Relaxed structures: Ga3NP2

Films of Ga3NP2 with (010) faces were cut to different thicknesses. Each has the bulk's composition, and bare surfaces. Indices refer to the conventional cell of the ordered crystal (Imm2). The in-plane lattice was held at the bulk's, and all atoms relaxed.

Ga3NP2 (Imm2), relaxed in HSE06:
{"group": "Imm2", "cell": {"a": 3.633, "b": 10.962, "c": 5.105}, "sites": [["Ga", "2a", 0, 0, 0.0501], ["Ga", "4d", 0, 0.3541, 0.972], ["N", "2b", 0, 0.5, 0.7502], ["P", "4d", 0, 0.1639, 0.7529]]}

Ga3NP2 (Imm2), relaxed in r2SCAN+rVV10:
{"group": "Imm2", "cell": {"a": 3.624, "b": 10.925, "c": 5.081}, "sites": [["Ga", "2a", 0, 0, 0.9501], ["Ga", "4d", 0, 0.3538, 0.0277], ["N", "2b", 0, 0.5, 0.2503], ["P", "4d", 0, 0.1639, 0.2471]]}

The (010) surface of Ga3NP2 (Imm2), 5.5 Å film, relaxed in HSE06:
6
Lattice="3.6326 0 0 0 5.1017 0 0 0 16.5868" pbc="T T F"
P 1.816 1.264 6.247
Ga 0 0.031 6.902
Ga 1.816 2.601 8.293
N 0 3.737 8.293
Ga 0 0.031 9.685
P 1.816 1.264 10.34

The (010) surface of Ga3NP2 (Imm2), 5.5 Å film, relaxed in PBEsol:
6
Lattice="3.6242 0 0 0 5.084 0 0 0 16.5868" pbc="T T F"
P 1.812 1.266 6.239
Ga 0 0.038 6.911
Ga 1.812 2.578 8.293
N 0 3.711 8.293
Ga 0 0.038 9.676
P 1.812 1.266 10.348

The (010) surface of Ga3NP2 (Imm2), 5.5 Å film, relaxed in r2SCAN:
6
Lattice="3.6357 0 0 0 5.095 0 0 0 16.5868" pbc="T T F"
P 1.818 1.26 6.249
Ga 0 0.036 6.904
Ga 1.818 2.594 8.293
N 0 3.73 8.293
Ga 0 0.036 9.683
P 1.818 1.26 10.338

The (010) surface of Ga3NP2 (Imm2), 5.5 Å film, relaxed in r2SCAN+rVV10:
6
Lattice="3.6236 0 0 0 5.0819 0 0 0 16.5868" pbc="T T F"
P 1.812 1.261 6.248
Ga 0 0.034 6.905
Ga 1.812 2.585 8.293
N 0 3.716 8.293
Ga 0 0.034 9.682
P 1.812 1.261 10.339

The (010) surface of Ga3NP2 (Imm2), 10.9 Å film, relaxed in HSE06:
12
Lattice="3.6326 0 0 0 5.1017 0 0 0 22.0518" pbc="T T F"
P 1.816 1.303 6.253
Ga 0 0.148 7.02
Ga 1.816 2.724 8.169
N 0 3.775 8.268
Ga 0 4.855 9.94
P 1.816 1.225 10.034
P 0 3.776 12.018
Ga 1.816 2.304 12.112
N 1.816 1.224 13.784
Ga 0 0.173 13.883
Ga 1.816 2.698 15.032
P 0 3.854 15.798

The (010) surface of Ga3NP2 (Imm2), 10.9 Å film, relaxed in PBEsol:
12
Lattice="3.6242 0 0 0 5.084 0 0 0 22.0518" pbc="T T F"
P 1.812 1.305 6.261
Ga 0 0.159 7.045
Ga 1.812 2.71 8.178
N 0 3.752 8.276
Ga 0 4.836 9.945
P 1.812 1.219 10.036
P 0 3.761 12.015
Ga 1.812 2.294 12.107
N 1.812 1.21 13.776
Ga 0 0.168 13.873
Ga 1.812 2.701 15.006
P 0 3.847 15.791

The (010) surface of Ga3NP2 (Imm2), 10.9 Å film, relaxed in r2SCAN:
12
Lattice="3.6357 0 0 0 5.095 0 0 0 22.0518" pbc="T T F"
P 1.818 1.299 6.263
Ga 0 0.148 7.022
Ga 1.818 2.716 8.176
N 0 3.769 8.272
Ga 0 4.856 9.943
P 1.818 1.224 10.039
P 0 3.771 12.012
Ga 1.818 2.308 12.109
N 1.818 1.221 13.78
Ga 0 0.168 13.876
Ga 1.818 2.696 15.029
P 0 3.846 15.788

The (010) surface of Ga3NP2 (Imm2), 10.9 Å film, relaxed in r2SCAN+rVV10:
12
Lattice="3.6236 0 0 0 5.0819 0 0 0 22.0518" pbc="T T F"
P 1.812 1.301 6.264
Ga 0 0.148 7.028
Ga 1.812 2.709 8.18
N 0 3.757 8.276
Ga 0 4.84 9.944
P 1.812 1.221 10.039
P 0 3.762 12.012
Ga 1.812 2.299 12.107
N 1.812 1.216 13.776
Ga 0 0.168 13.872
Ga 1.812 2.689 15.024
P 0 3.841 15.787

The (010) surface of Ga3NP2 (Imm2), 16.4 Å film, relaxed in HSE06:
18
Lattice="3.6326 0 0 0 5.1017 0 0 0 27.5168" pbc="T T F"
P 1.816 1.331 6.245
Ga 0 0.171 7.004
Ga 1.816 2.745 8.167
N 0 3.801 8.256
Ga 0 4.894 9.915
P 1.816 1.258 10.044
P 0 3.783 11.976
Ga 1.816 2.343 12.145
Ga 0 0.21 13.758
N 1.816 1.225 13.758
Ga 1.816 2.343 15.372
P 0 3.783 15.54
P 1.816 1.258 17.473
Ga 0 4.894 17.602
Ga 1.816 2.745 19.35
N 0 3.801 19.261
Ga 0 0.171 20.513
P 1.816 1.331 21.272

The (010) surface of Ga3NP2 (Imm2), 16.4 Å film, relaxed in PBEsol:
18
Lattice="3.6242 0 0 0 5.084 0 0 0 27.5168" pbc="T T F"
P 1.812 1.333 6.26
Ga 0 0.183 7.037
Ga 1.812 2.731 8.185
N 0 3.779 8.272
Ga 0 4.877 9.927
P 1.812 1.253 10.056
P 0 3.768 11.981
Ga 1.812 2.334 12.147
Ga 0 0.208 13.758
N 1.812 1.216 13.758
Ga 1.812 2.334 15.37
P 0 3.768 15.536
P 1.812 1.253 17.461
Ga 0 4.877 17.59
N 0 3.779 19.245
Ga 1.812 2.731 19.331
Ga 0 0.183 20.48
P 1.812 1.333 21.257

The (010) surface of Ga3NP2 (Imm2), 16.4 Å film, relaxed in r2SCAN:
18
Lattice="3.6357 0 0 0 5.095 0 0 0 27.5168" pbc="T T F"
P 1.818 1.325 6.26
Ga 0 0.171 7.012
Ga 1.818 2.737 8.179
N 0 3.794 8.266
Ga 0 4.894 9.923
P 1.818 1.255 10.053
P 0 3.778 11.979
Ga 1.818 2.346 12.144
Ga 0 0.209 13.758
N 1.818 1.226 13.758
Ga 1.818 2.346 15.373
P 0 3.778 15.538
P 1.818 1.255 17.464
Ga 0 4.894 17.593
Ga 1.818 2.737 19.338
N 0 3.794 19.251
Ga 0 0.171 20.505
P 1.818 1.325 21.257

The (010) surface of Ga3NP2 (Imm2), 16.4 Å film, relaxed in r2SCAN+rVV10:
18
Lattice="3.6236 0 0 0 5.0819 0 0 0 27.5168" pbc="T T F"
P 1.812 1.328 6.266
Ga 0 0.171 7.022
Ga 1.812 2.73 8.187
N 0 3.782 8.274
Ga 0 4.878 9.93
P 1.812 1.253 10.058
P 0 3.769 11.982
Ga 1.812 2.337 12.147
Ga 0 0.209 13.758
N 1.812 1.22 13.758
Ga 1.812 2.337 15.37
P 0 3.769 15.534
P 1.812 1.253 17.458
Ga 0 4.878 17.587
N 0 3.782 19.243
Ga 1.812 2.73 19.329
Ga 0 0.171 20.495
P 1.812 1.328 21.251

The (010) surface of Ga3NP2 (Imm2), 21.9 Å film, relaxed in HSE06:
24
Lattice="3.6326 0 0 0 5.1017 0 0 0 32.9818" pbc="T T F"
P 1.816 1.343 6.236
Ga 0 0.183 6.996
Ga 1.816 2.758 8.158
N 0 3.814 8.248
Ga 0 4.906 9.907
P 1.816 1.27 10.034
P 0 3.795 11.97
Ga 1.816 2.354 12.132
N 1.816 1.239 13.747
Ga 0 0.22 13.756
Ga 1.816 2.373 15.345
P 0 3.805 15.551
P 1.816 1.254 17.431
Ga 0 4.923 17.637
Ga 1.816 2.771 19.226
N 0 3.789 19.235
Ga 0 4.905 20.85
P 1.816 1.245 21.012
P 0 3.821 22.948
Ga 1.816 2.355 23.074
N 1.816 1.263 24.734
Ga 0 0.207 24.824
Ga 1.816 2.734 25.986
P 0 3.894 26.746

The (010) surface of Ga3NP2 (Imm2), 21.9 Å film, relaxed in PBEsol:
24
Lattice="3.6242 0 0 0 5.084 0 0 0 32.9818" pbc="T T F"
P 1.812 1.346 6.26
Ga 0 0.195 7.037
Ga 1.812 2.744 8.185
N 0 3.791 8.272
Ga 0 4.889 9.928
P 1.812 1.265 10.054
P 0 3.781 11.983
Ga 1.812 2.346 12.143
Ga 0 0.219 13.765
N 1.812 1.229 13.756
Ga 1.812 2.366 15.35
P 0 3.791 15.555
P 1.812 1.249 17.427
Ga 0 4.908 17.632
Ga 1.812 2.761 19.217
N 0 3.771 19.226
Ga 0 4.887 20.839
P 1.812 1.239 20.998
P 0 3.807 22.927
Ga 1.812 2.347 23.053
N 1.812 1.249 24.709
Ga 0 0.202 24.797
Ga 1.812 2.737 25.945
P 0 3.888 26.722

The (010) surface of Ga3NP2 (Imm2), 21.9 Å film, relaxed in r2SCAN:
24
Lattice="3.6357 0 0 0 5.095 0 0 0 32.9818" pbc="T T F"
P 1.818 1.337 6.256
Ga 0 0.183 7.009
Ga 1.818 2.749 8.175
N 0 3.806 8.262
Ga 0 4.905 9.921
P 1.818 1.267 10.048
P 0 3.79 11.977
Ga 1.818 2.357 12.137
Ga 0 0.219 13.76
N 1.818 1.239 13.753
Ga 1.818 2.374 15.351
P 0 3.799 15.552
P 1.818 1.251 17.43
Ga 0 4.921 17.63
Ga 1.818 2.766 19.221
N 0 3.787 19.229
Ga 0 4.904 20.845
P 1.818 1.243 21.005
P 0 3.814 22.934
Ga 1.818 2.357 23.061
N 1.818 1.258 24.719
Ga 0 0.201 24.807
Ga 1.818 2.73 25.973
P 0 3.884 26.726

The (010) surface of Ga3NP2 (Imm2), 21.9 Å film, relaxed in r2SCAN+rVV10:
24
Lattice="3.6236 0 0 0 5.0819 0 0 0 32.9818" pbc="T T F"
P 1.812 1.34 6.267
Ga 0 0.184 7.024
Ga 1.812 2.742 8.188
N 0 3.794 8.276
Ga 0 4.889 9.932
P 1.812 1.265 10.058
P 0 3.781 11.986
Ga 1.812 2.348 12.145
Ga 0 0.219 13.766
N 1.812 1.232 13.757
Ga 1.812 2.366 15.353
P 0 3.79 15.553
P 1.812 1.249 17.428
Ga 0 4.907 17.629
Ga 1.812 2.76 19.216
N 0 3.773 19.224
Ga 0 4.889 20.837
P 1.812 1.24 20.996
P 0 3.805 22.924
Ga 1.812 2.349 23.05
N 1.812 1.253 24.706
Ga 0 0.202 24.794
Ga 1.812 2.725 25.958
P 0 3.881 26.715
